Relaxed structures: Ni3O4

Biaxial strain was applied to Ni3O4 in the (001) plane. Positive strain is tensile. The atoms and the rest of the lattice relaxed, so that the only stress is the imposed one.

Ni3O4 (Fd-3m), +1% biaxial strain in the (001) plane, relaxed in PBEsol:
{"group": "I4_1/amd", "origin": 2, "cell": {"a": 5.72, "c": 7.903}, "sites": [["Ni", "4b", 0, 0.25, 0.375], ["Ni", "8c", 0, 0, 0], ["O", "16h", 0, 0.0231, 0.758]]}

Ni3O4 (Fd-3m), +2% biaxial strain in the (001) plane, relaxed in PBEsol:
{"group": "I4_1/amd", "origin": 2, "cell": {"a": 5.776, "c": 7.792}, "sites": [["Ni", "4b", 0, 0.25, 0.375], ["Ni", "8c", 0, 0, 0], ["O", "16h", 0, 0.0257, 0.7555]]}

Ni3O4 (Fd-3m), +3% biaxial strain in the (001) plane, relaxed in PBEsol:
{"group": "I4_1/amd", "origin": 2, "cell": {"a": 5.833, "c": 7.671}, "sites": [["Ni", "4b", 0, 0.25, 0.375], ["Ni", "8c", 0, 0, 0], ["O", "16h", 0, 0.0282, 0.7526]]}

Ni3O4 (Fd-3m), +3% biaxial strain in the (001) plane, other dimensions held, relaxed in PBEsol:
{"group": "I4_1/amd", "origin": 2, "cell": {"a": 5.833, "c": 8.009}, "sites": [["Ni", "4b", 0, 0.25, 0.375], ["Ni", "8c", 0, 0, 0], ["O", "16h", 0, 0.0246, 0.7586]]}
